Relaxed structures: Ba4CaTe5

Films of Ba4CaTe5 with (11-20) faces were cut to different thicknesses. Each has the bulk's composition, and bare surfaces. Indices refer to the conventional cell of the ordered crystal (R-3m). On the cubic axes of the simpler crystal in which Ca and Ba aren't told apart, (11-20) is of the type {110}. The in-plane lattice was held at the bulk's, and all atoms relaxed.

The (11-20) surface of Ba4CaTe5 (R-3m), 4.8 Å film, relaxed in HSE06:
20
Lattice="20.1794 0.001 0 -1.1827 8.3769 0 0 0 15.4075" pbc="T T F"
Te 1.568 1.919 6.438
Te 17.429 6.459 6.438
Te 10.09 0.001 6.466
Te 13.793 3.304 6.515
Te 5.204 5.073 6.515
Ba 16.202 0.756 6.661
Ba 7.656 2.553 6.736
Ba 11.341 5.825 6.736
Ba 2.795 7.622 6.661
Ca -0.591 4.188 7.22
Ca 0 0 8.188
Ba 11.932 1.636 8.671
Ba 3.386 3.434 8.747
Ba 15.61 4.944 8.747
Ba 7.064 6.742 8.671
Te 5.795 0.885 8.892
Te 9.498 4.189 8.941
Te 13.201 7.493 8.892
Te 18.02 2.27 8.969
Te 0.977 6.108 8.969

The (11-20) surface of Ba4CaTe5 (R-3m), 4.8 Å film, relaxed in PBEsol:
20
Lattice="19.8849 -0.0001 0 -1.1658 8.2577 0 0 0 15.4075" pbc="T T F"
Te 9.942 0 6.495
Te 1.552 1.891 6.453
Te 13.597 3.255 6.545
Te 5.123 5.002 6.545
Te 17.168 6.367 6.453
Ba 15.973 0.745 6.644
Ba 2.746 7.513 6.644
Ba 7.542 2.518 6.716
Ba 11.177 5.74 6.716
Ca -0.583 4.129 7.202
Ca 0 0 8.205
Ba 11.76 1.611 8.691
Ba 6.959 6.647 8.691
Ba 3.329 3.384 8.763
Ba 15.39 4.874 8.763
Te 5.705 0.873 8.863
Te 9.36 4.129 8.912
Te 13.014 7.384 8.863
Te 17.75 2.238 8.955
Te 0.969 6.02 8.955

The (11-20) surface of Ba4CaTe5 (R-3m), 4.8 Å film, relaxed in r2SCAN:
20
Lattice="20.2363 0.0031 0 -1.1851 8.3944 0 0 0 15.4075" pbc="T T F"
Te 1.564 1.927 6.441
Te 17.487 6.471 6.441
Te 10.118 0.002 6.466
Te 13.836 3.311 6.518
Te 5.215 5.086 6.518
Ba 16.253 0.757 6.647
Ba 2.798 7.64 6.647
Ba 7.676 2.561 6.725
Ba 11.375 5.836 6.725
Ca -0.593 4.197 7.22
Ca 0 0 8.188
Ba 11.968 1.639 8.682
Ba 7.083 6.758 8.682
Ba 3.39 3.443 8.76
Ba 15.661 4.955 8.76
Te 5.807 0.889 8.889
Te 9.526 4.199 8.941
Te 13.244 7.508 8.889
Te 18.079 2.273 8.967
Te 0.972 6.124 8.967

The (11-20) surface of Ba4CaTe5 (R-3m), 7.2 Å film, relaxed in HSE06:
30
Lattice="20.1794 0.001 0 -1.1827 8.3769 0 0 0 17.8149" pbc="T T F"
Te 10.09 0.001 6.441
Te 13.778 3.307 6.403
Te 5.219 5.071 6.403
Ba 16.267 0.783 6.511
Ba 2.73 7.595 6.511
Te 1.42 1.786 6.558
Ba 7.651 2.52 6.569
Ba 11.346 5.858 6.569
Te 17.577 6.592 6.558
Ca -0.591 4.188 6.937
Ca 0 0 8.907
Te 5.778 0.846 8.907
Ba 11.946 1.661 8.907
Te 17.951 2.409 8.907
Ba 3.425 3.427 8.907
Te 9.498 4.189 8.907
Ba 15.572 4.951 8.907
Te 1.046 5.969 8.907
Ba 7.05 6.717 8.907
Te 13.219 7.532 8.907
Ca -0.591 4.188 10.878
Ba 7.651 2.52 11.245
Ba 11.346 5.858 11.245
Ba 16.267 0.783 11.304
Te 1.42 1.786 11.257
Te 17.577 6.592 11.257
Ba 2.73 7.595 11.304
Te 10.09 0.001 11.374
Te 13.778 3.307 11.412
Te 5.219 5.071 11.412

The (11-20) surface of Ba4CaTe5 (R-3m), 7.2 Å film, relaxed in PBEsol:
30
Lattice="19.8849 -0.0001 0 -1.1658 8.2577 0 0 0 17.8149" pbc="T T F"
Te 13.583 3.256 6.44
Te 5.136 5.001 6.44
Te 9.942 0 6.478
Ba 16.038 0.77 6.53
Ba 2.681 7.488 6.53
Te 1.394 1.751 6.585
Ba 7.534 2.483 6.593
Ba 11.186 5.774 6.593
Te 17.325 6.506 6.585
Ca -0.583 4.129 6.951
Ca 0 0 8.907
Te 5.686 0.829 8.907
Ba 11.774 1.638 8.907
Te 17.692 2.37 8.907
Ba 3.368 3.374 8.907
Te 9.36 4.129 8.907
Ba 15.351 4.883 8.907
Te 1.027 5.888 8.907
Ba 6.945 6.62 8.907
Te 13.033 7.429 8.907
Ca -0.583 4.129 10.864
Te 1.394 1.751 11.23
Ba 7.534 2.483 11.222
Ba 11.186 5.774 11.222
Te 17.325 6.506 11.23
Te 9.942 0 11.337
Ba 16.038 0.77 11.285
Ba 2.681 7.488 11.285
Te 13.583 3.256 11.375
Te 5.136 5.001 11.375

The (11-20) surface of Ba4CaTe5 (R-3m), 7.2 Å film, relaxed in r2SCAN:
30
Lattice="20.2363 0.0031 0 -1.1851 8.3944 0 0 0 17.8149" pbc="T T F"
Te 10.118 0.002 6.436
Te 13.82 3.313 6.397
Te 5.231 5.085 6.397
Ba 16.32 0.785 6.498
Ba 2.731 7.613 6.498
Te 1.418 1.795 6.557
Ba 7.67 2.526 6.558
Ba 11.381 5.871 6.558
Te 17.633 6.603 6.557
Ca -0.593 4.197 6.939
Ca 0 0 8.907
Te 5.79 0.848 8.907
Ba 11.982 1.665 8.907
Te 18.008 2.415 8.907
Ba 3.435 3.437 8.907
Te 9.526 4.199 8.907
Ba 15.617 4.961 8.907
Te 1.043 5.983 8.907
Ba 7.069 6.732 8.907
Te 13.261 7.549 8.907
Ca -0.593 4.197 10.875
Ba 16.32 0.785 11.317
Te 1.418 1.795 11.258
Ba 7.67 2.526 11.257
Ba 11.381 5.871 11.257
Te 17.633 6.603 11.258
Ba 2.731 7.613 11.317
Te 10.118 0.002 11.379
Te 13.82 3.313 11.418
Te 5.231 5.085 11.418

The (11-20) surface of Ba4CaTe5 (R-3m), 9.6 Å film, relaxed in HSE06:
40
Lattice="20.1794 0.001 0 -1.1827 8.3769 0 0 0 20.2224" pbc="T T F"
Te 13.78 3.28 6.346
Te 5.217 5.098 6.346
Te 10.09 0.001 6.372
Te 1.423 1.788 6.549
Ba 7.66 2.534 6.539
Ba 11.337 5.844 6.539
Te 17.574 6.59 6.549
Ba 16.305 0.81 6.591
Ba 2.692 7.568 6.591
Ca -0.591 4.188 7.117
Ca 0 0 8.722
Ba 11.93 1.655 8.71
Ba 3.455 3.439 8.725
Ba 15.542 4.939 8.725
Ba 7.067 6.723 8.71
Te 5.822 0.869 8.797
Te 9.498 4.189 8.827
Te 13.175 7.509 8.797
Te 17.979 2.426 9.016
Te 1.018 5.951 9.016
Te 1.609 1.763 11.206
Te 17.388 6.615 11.206
Te 10.09 0.001 11.395
Te 13.766 3.32 11.425
Te 5.23 5.058 11.425
Ba 16.133 0.75 11.497
Ba 7.658 2.534 11.512
Ca -0.591 4.188 11.5
Ba 11.338 5.844 11.512
Ba 2.863 7.627 11.497
Ca 0 0 13.105
Ba 3.283 3.38 13.631
Ba 15.714 4.998 13.631
Ba 11.928 1.655 13.684
Te 18.165 2.402 13.673
Te 0.832 5.976 13.673
Ba 7.068 6.723 13.684
Te 5.808 0.91 13.876
Te 9.498 4.189 13.85
Te 13.188 7.468 13.876

The (11-20) surface of Ba4CaTe5 (R-3m), 9.6 Å film, relaxed in PBEsol:
40
Lattice="19.8849 -0.0001 0 -1.1658 8.2577 0 0 0 20.2224" pbc="T T F"
Te 9.942 0 6.441
Te 13.577 3.224 6.404
Te 5.142 5.034 6.404
Ba 16.079 0.801 6.629
Te 1.397 1.754 6.603
Ba 7.546 2.499 6.571
Ba 11.173 5.759 6.571
Te 17.322 6.504 6.603
Ba 2.64 7.457 6.629
Ca -0.583 4.129 7.136
Ca 0 0 8.775
Te 5.732 0.856 8.817
Ba 11.758 1.632 8.756
Ba 3.403 3.393 8.756
Te 9.36 4.129 8.847
Ba 15.316 4.865 8.756
Ba 6.961 6.626 8.756
Te 12.987 7.402 8.817
Te 17.722 2.396 9.042
Te 0.998 5.862 9.042
Te 1.58 1.733 11.18
Te 17.139 6.524 11.18
Te 9.942 0 11.376
Te 13.57 3.273 11.405
Ca -0.583 4.129 11.448
Te 5.149 4.985 11.405
Ba 15.899 0.736 11.466
Ba 7.544 2.497 11.467
Ba 11.175 5.761 11.467
Ba 2.82 7.522 11.466
Ca 0 0 13.086
Te 17.905 2.375 13.619
Ba 3.223 3.328 13.593
Ba 15.496 4.93 13.593
Te 0.814 5.882 13.619
Ba 11.756 1.63 13.652
Ba 6.963 6.628 13.652
Te 5.725 0.905 13.819
Te 9.36 4.129 13.782
Te 12.994 7.353 13.819

The (11-20) surface of Ba4CaTe5 (R-3m), 9.6 Å film, relaxed in r2SCAN:
40
Lattice="20.2363 0.0031 0 -1.1851 8.3944 0 0 0 20.2224" pbc="T T F"
Te 13.822 3.286 6.339
Te 5.23 5.111 6.339
Te 10.118 0.002 6.368
Te 1.418 1.795 6.55
Ba 7.68 2.541 6.523
Ba 11.371 5.856 6.523
Te 17.634 6.603 6.55
Ba 16.361 0.814 6.575
Ba 2.691 7.584 6.575
Ca -0.593 4.197 7.118
Ca 0 0 8.727
Ba 11.965 1.66 8.714
Ba 3.464 3.449 8.728
Ba 15.588 4.949 8.728
Ba 7.086 6.738 8.714
Te 5.835 0.872 8.794
Te 9.526 4.199 8.827
Te 13.216 7.526 8.794
Te 18.035 2.435 9.016
Te 1.016 5.963 9.016
Te 1.608 1.766 11.207
Te 17.443 6.632 11.207
Te 10.118 0.002 11.395
Te 13.809 3.328 11.428
Te 5.242 5.069 11.428
Ba 16.18 0.751 11.494
Ba 7.679 2.54 11.508
Ca -0.593 4.197 11.496
Ba 11.373 5.857 11.508
Ba 2.871 7.646 11.494
Ca 0 0 13.105
Ba 3.283 3.387 13.648
Ba 15.768 5.011 13.648
Ba 11.963 1.659 13.699
Te 18.226 2.406 13.673
Te 0.825 5.992 13.673
Ba 7.088 6.738 13.699
Te 5.822 0.914 13.883
Te 9.526 4.199 13.855
Te 13.229 7.484 13.883
